Relaxed structures: Ti2FeIr2PdAl2

In Ti2FeIr2PdAl2, every Pd atom was replaced by Ni or Pt. Each began in the structure of Ti2FeIr2PdAl2, and the atoms and the lattice relaxed within its symmetry.

Ti2FeIr2PdAl2 (P-4m2), spin-polarized, relaxed in r2SCAN-L (VASP):
{"group": "P-4m2", "cell": {"a": 4.213, "c": 6.346}, "sites": [["Al", "2g", 0, 0.5, 0.7557], ["Fe", "1a", 0, 0, 0], ["Ir", "1b", 0.5, 0.5, 0], ["Ir", "1d", 0, 0, 0.5], ["Pd", "1c", 0.5, 0.5, 0.5], ["Ti", "2g", 0, 0.5, 0.2361]]}

Ti2FeIr2PdAl2 (P-4m2), spin-polarized, relaxed in HSEsol (our DFT code):
{"group": "P-4m2", "cell": {"a": 4.196, "c": 6.246}, "sites": [["Al", "2g", 0, 0.5, 0.7545], ["Fe", "1a", 0, 0, 0], ["Ir", "1b", 0.5, 0.5, 0], ["Ir", "1d", 0, 0, 0.5], ["Pd", "1c", 0.5, 0.5, 0.5], ["Ti", "2g", 0, 0.5, 0.2357]]}

Ti2FeIr2NiAl2 (P-4m2), relaxed in PBEsol (our DFT code):
{"group": "P-4m2", "cell": {"a": 4.197, "c": 5.976}, "sites": [["Al", "2g", 0, 0.5, 0.7479], ["Fe", "1a", 0, 0, 0], ["Ir", "1b", 0.5, 0.5, 0], ["Ir", "1d", 0, 0, 0.5], ["Ni", "1c", 0.5, 0.5, 0.5], ["Ti", "2g", 0, 0.5, 0.2475]]}

Ti2FeIr2NiAl2 (P-4m2), relaxed in r2SCAN-L (VASP):
{"group": "P-4m2", "cell": {"a": 4.228, "c": 6.006}, "sites": [["Al", "2g", 0, 0.5, 0.748], ["Fe", "1a", 0, 0, 0], ["Ir", "1b", 0.5, 0.5, 0], ["Ir", "1d", 0, 0, 0.5], ["Ni", "1c", 0.5, 0.5, 0.5], ["Ti", "2g", 0, 0.5, 0.2481]]}

Ti2FeIr2NiAl2 (P-4m2), relaxed in HSE06 (our DFT code):
{"group": "P-4m2", "cell": {"a": 4.213, "c": 5.964}, "sites": [["Al", "2g", 0, 0.5, 0.749], ["Fe", "1a", 0, 0, 0], ["Ir", "1b", 0.5, 0.5, 0], ["Ir", "1d", 0, 0, 0.5], ["Ni", "1c", 0.5, 0.5, 0.5], ["Ti", "2g", 0, 0.5, 0.2493]]}

Ti2FeIr2NiAl2 (P-4m2), relaxed in HSEsol (our DFT code):
{"group": "P-4m2", "cell": {"a": 4.183, "c": 5.924}, "sites": [["Al", "2g", 0, 0.5, 0.7489], ["Fe", "1a", 0, 0, 0], ["Ir", "1b", 0.5, 0.5, 0], ["Ir", "1d", 0, 0, 0.5], ["Ni", "1c", 0.5, 0.5, 0.5], ["Ti", "2g", 0, 0.5, 0.2491]]}

Ti2FeIr2PtAl2 (P-4m2), spin-polarized, relaxed in PBEsol (our DFT code):
{"group": "P-4m2", "cell": {"a": 4.058, "c": 6.671}, "sites": [["Al", "2g", 0, 0.5, 0.757], ["Fe", "1a", 0, 0, 0], ["Ir", "1b", 0.5, 0.5, 0], ["Ir", "1d", 0, 0, 0.5], ["Pt", "1c", 0.5, 0.5, 0.5], ["Ti", "2g", 0, 0.5, 0.2317]]}

Ti2FeIr2PtAl2 (P-4m2), spin-polarized, relaxed in HSE06 (our DFT code):
{"group": "P-4m2", "cell": {"a": 4.099, "c": 6.604}, "sites": [["Al", "2g", 0, 0.5, 0.7584], ["Fe", "1a", 0, 0, 0], ["Ir", "1b", 0.5, 0.5, 0], ["Ir", "1d", 0, 0, 0.5], ["Pt", "1c", 0.5, 0.5, 0.5], ["Ti", "2g", 0, 0.5, 0.2341]]}

Ti2FeIr2PtAl2 (P-4m2), spin-polarized, relaxed in HSEsol (our DFT code):
{"group": "P-4m2", "cell": {"a": 4.07, "c": 6.563}, "sites": [["Al", "2g", 0, 0.5, 0.7586], ["Fe", "1a", 0, 0, 0], ["Ir", "1b", 0.5, 0.5, 0], ["Ir", "1d", 0, 0, 0.5], ["Pt", "1c", 0.5, 0.5, 0.5], ["Ti", "2g", 0, 0.5, 0.2339]]}
